Relaxed structures: Y3MoO6

In Y3MoO6, a fraction x of the Y atoms was replaced by La. Every composition used one cell of 20 atoms with 6 of these sites, and the atoms and the lattice relaxed.

Y3MoO6 (R-3), spin-polarized, relaxed in GAM (VASP):
{"group": "R-3", "cell": {"a": 9.566, "c": 11.051}, "sites": [["Mo", "3a", 0, 0, 0], ["Mo", "3b", 0, 0, 0.5], ["O", "18f", 0.0271, 0.2126, 0.4038], ["O", "18f", 0.0277, 0.1855, 0.8764], ["Y", "18f", 0.0407, 0.2657, 0.2059]]}

LaY5Mo2O12 (P1), spin-polarized, relaxed in PBEsol (our DFT code):
20
Lattice="4.8095 2.7569 3.6251 -4.757 2.7383 3.5714 0.0101 -5.4806 3.5874" pbc="T T T"
O -1.144 -1.367 4.304
O 1.909 -0.234 4.384
O -0.702 1.748 4.44
O 1.163 -4.2 4.781
O 3.099 2.895 4.825
O -4.131 1.217 4.894
Y 2.505 -2.393 5.03
Y -3.293 -0.861 5.001
Y 0.892 3.276 5.02
Mo 0.04 0.017 5.422
La -0.843 -3.299 5.732
O -3.186 -2.977 5.803
Y 3.312 0.901 5.796
Y -2.397 2.398 5.8
O 4.185 -1.177 5.95
O -0.989 4.172 5.932
O 0.838 -1.705 6.443
O -1.845 0.24 6.428
O 1.185 1.505 6.469
Mo 0.05 5.477 7.192

LaY5Mo2O12 (P1), spin-polarized, relaxed in HISS (our DFT code):
20
Lattice="4.8016 2.7618 3.6807 -4.7518 2.7414 3.6311 0.0072 -5.4818 3.6397" pbc="T T T"
O -1.136 -1.381 4.376
O 1.906 -0.22 4.45
O -0.706 1.762 4.52
O 1.131 -4.213 4.893
O 3.119 2.901 4.944
Y -3.293 -0.855 5.047
O -4.126 1.225 4.98
Y 2.488 -2.395 5.077
Y 0.898 3.287 5.077
Mo 0.04 0.024 5.507
La -0.859 -3.296 5.863
O -3.196 -2.971 5.865
Y 3.313 0.898 5.909
Y -2.395 2.408 5.915
O 4.177 -1.188 6.006
O -0.987 4.188 5.993
O 0.841 -1.706 6.539
O -1.85 0.236 6.53
O 1.182 1.521 6.563
Mo 0.045 5.481 7.296

LaY5Mo2O12 (P1), spin-polarized, relaxed in HSE06 (our DFT code):
20
Lattice="4.8095 2.7636 3.6795 -4.7592 2.7435 3.6291 0.0077 -5.4886 3.6403" pbc="T T T"
O -1.14 -1.384 4.374
O 1.911 -0.222 4.448
O -0.707 1.761 4.516
O 1.136 -4.217 4.891
O 3.122 2.903 4.939
Y -3.298 -0.859 5.049
O -4.133 1.225 4.978
Y 2.495 -2.397 5.08
Y 0.897 3.289 5.078
Mo 0.039 0.022 5.505
La -0.856 -3.301 5.856
O -3.198 -2.976 5.869
Y 3.317 0.9 5.904
Y -2.399 2.408 5.909
O 4.185 -1.19 6.007
O -0.989 4.191 5.994
O 0.843 -1.71 6.539
O -1.853 0.235 6.528
O 1.183 1.521 6.562
Mo 0.046 5.486 7.295

La2YMoO6 (P1), spin-polarized, not the ground state, relaxed in PBEsol (our DFT code):
20
Lattice="4.9495 2.8663 3.5848 -4.9331 2.8609 3.5687 0.0036 -5.6905 3.5499" pbc="T T T"
Mo 0.002 -5.663 3.535
O -1.223 -1.382 4.338
O 1.84 -0.347 4.357
O -0.657 1.757 4.398
O 1.102 -4.223 4.624
O -4.238 1.154 4.575
O 3.254 3.139 4.761
Y 2.52 -2.474 4.999
Y -3.382 -0.919 5.032
La 0.914 3.453 5.148
Mo 0.005 -0.004 5.417
La -0.859 -3.355 5.682
La 3.425 0.92 5.662
La -2.556 2.498 5.656
O 4.33 -1.287 5.849
O -3.218 -2.97 5.937
O -1.144 4.452 5.986
O 0.804 -1.775 6.374
O -1.922 0.252 6.412
O 1.196 1.433 6.489

La2YMoO6 (P1), spin-polarized, not the ground state, relaxed in HISS (our DFT code):
20
Lattice="4.9286 2.8541 3.7185 -4.9037 2.8349 3.701 -0.0042 -5.6625 3.6901" pbc="T T T"
O -1.21 -1.414 4.531
O 1.846 -0.316 4.545
O -0.687 1.743 4.568
O 1.073 -4.248 4.889
O -4.227 1.202 4.867
O 3.289 3.096 5.004
Y 2.507 -2.474 5.129
Y -3.382 -0.912 5.152
La 0.928 3.438 5.224
Mo 0.001 -0.007 5.621
La -0.879 -3.36 5.967
O 4.316 -1.292 6.008
La 3.421 0.901 5.971
La -2.523 2.49 5.961
O -3.244 -2.966 6.067
O -1.097 4.439 6.119
O 0.823 -1.78 6.59
O -1.929 0.205 6.654
O 1.168 1.475 6.716
Mo 0.022 0.059 11.068

La2YMoO6 (P1), spin-polarized, not the ground state, relaxed in HSE06 (our DFT code):
20
Lattice="4.9373 2.8572 3.71 -4.9121 2.839 3.6912 -0.0031 -5.6705 3.6816" pbc="T T T"
O -1.212 -1.414 4.515
O 1.851 -0.319 4.531
O -0.685 1.747 4.554
O -4.234 1.196 4.849
O 1.079 -4.25 4.871
O 3.287 3.102 4.986
Y 2.515 -2.477 5.123
Y -3.386 -0.917 5.147
La 0.926 3.443 5.223
Mo 0.002 -0.007 5.606
La -0.874 -3.363 5.943
La 3.425 0.905 5.945
La -2.53 2.488 5.935
O 4.323 -1.293 6.002
O -3.243 -2.97 6.063
O -1.102 4.441 6.114
O 0.824 -1.782 6.578
O -1.931 0.209 6.639
O 1.174 1.474 6.702
Mo 0.023 0.057 11.045

La5YMo2O12 (P1), spin-polarized, not the ground state, relaxed in PBEsol (our DFT code):
20
Lattice="4.9932 2.9028 3.5634 -5.0023 2.9077 3.5718 -0.0003 -5.7586 3.5309" pbc="T T T"
Mo -4.978 2.895 3.582
O 1.828 -0.309 4.225
O -1.2 -1.422 4.265
O -0.791 1.848 4.343
O 3.23 3.173 4.64
O 1.158 -4.467 4.704
O -4.249 1.349 4.758
La -3.409 -0.88 5.043
La 2.563 -2.516 5.072
La 0.848 3.487 5.056
Mo -0.021 0.045 5.3
La 3.428 0.967 5.538
La -0.913 -3.449 5.571
Y -2.539 2.525 5.682
O -3.274 -3.105 5.94
O 4.365 -1.21 6.006
O -1.136 4.306 6.143
O 0.654 -1.733 6.314
O 1.19 1.483 6.342
O -1.845 0.414 6.377

La5YMo2O12 (P1), spin-polarized, not the ground state, relaxed in HISS (our DFT code):
20
Lattice="4.9768 2.884 3.72 -4.9776 2.8812 3.7232 -0.0028 -5.7141 3.6836" pbc="T T T"
Mo -4.952 2.863 3.746
O 1.851 -0.248 4.415
O -1.182 -1.46 4.484
O -0.816 1.838 4.555
O 1.124 -4.447 4.984
O 3.277 3.138 4.957
O -4.254 1.363 5.055
La 2.54 -2.51 5.171
La -3.419 -0.874 5.167
La 0.871 3.474 5.188
Mo -0.016 0.046 5.529
La -0.919 -3.435 5.927
La 3.435 0.95 5.897
Y -2.528 2.524 5.99
O -3.291 -3.082 6.136
O 4.348 -1.267 6.158
O -1.096 4.324 6.284
O 0.703 -1.715 6.575
O -1.863 0.374 6.614
O 1.174 1.512 6.596

La5YMo2O12 (P1), spin-polarized, not the ground state, relaxed in HSE06 (our DFT code):
20
Lattice="4.9841 2.8879 3.7078 -4.9853 2.8872 3.71 -0.0012 -5.724 3.6711" pbc="T T T"
Mo -4.96 2.87 3.73
O 1.855 -0.255 4.4
O -1.185 -1.459 4.465
O -0.813 1.842 4.536
O 3.274 3.145 4.928
O 1.131 -4.452 4.958
O -4.258 1.361 5.025
La 2.549 -2.512 5.168
La -3.42 -0.877 5.161
La 0.867 3.479 5.182
Mo -0.015 0.045 5.511
La -0.916 -3.441 5.894
La 3.438 0.955 5.863
Y -2.534 2.525 5.962
O -3.289 -3.087 6.123
O 4.355 -1.26 6.148
O -1.103 4.326 6.272
O 0.7 -1.721 6.555
O -1.863 0.377 6.596
O 1.179 1.512 6.577

La3MoO6 (R-3), spin-polarized, not the ground state, relaxed in HISS (our DFT code):
{"group": "R-3", "cell": {"a": 10.043, "c": 11.179}, "sites": [["La", "18f", 0.0418, 0.2666, 0.2001], ["Mo", "3a", 0, 0, 0], ["Mo", "3b", 0, 0, 0.5], ["O", "18f", 0.0278, 0.1843, 0.8885], ["O", "18f", 0.0323, 0.2042, 0.4054]]}
